Relaxed structures: TiCo

In TiCo, a fraction x of the Ti atoms was replaced by Al. Every composition used one cell of 8 atoms with 4 of these sites, and the atoms and the lattice relaxed.

TiAl3Co4 (Im-3m), relaxed in r2SCAN:
{"group": "Im-3m", "cell": {"a": 5.711}, "sites": [["Al", "6b", 0, 0, 0.5], ["Co", "8c", 0.25, 0.25, 0.25], ["Ti", "2a", 0, 0, 0]]}

TiAl3Co4 (Im-3m), relaxed in PBEsol:
{"group": "Im-3m", "cell": {"a": 5.7}, "sites": [["Al", "6b", 0, 0, 0.5], ["Co", "8c", 0.25, 0.25, 0.25], ["Ti", "2a", 0, 0, 0]]}

TiAl3Co4 (Im-3m), relaxed in HISS:
{"group": "Im-3m", "cell": {"a": 5.653}, "sites": [["Al", "6b", 0, 0, 0.5], ["Co", "8c", 0.25, 0.25, 0.25], ["Ti", "2a", 0, 0, 0]]}

TiAl3Co4 (Im-3m), relaxed in HSE06:
{"group": "Im-3m", "cell": {"a": 5.686}, "sites": [["Al", "6b", 0, 0, 0.5], ["Co", "8c", 0.25, 0.25, 0.25], ["Ti", "2a", 0, 0, 0]]}
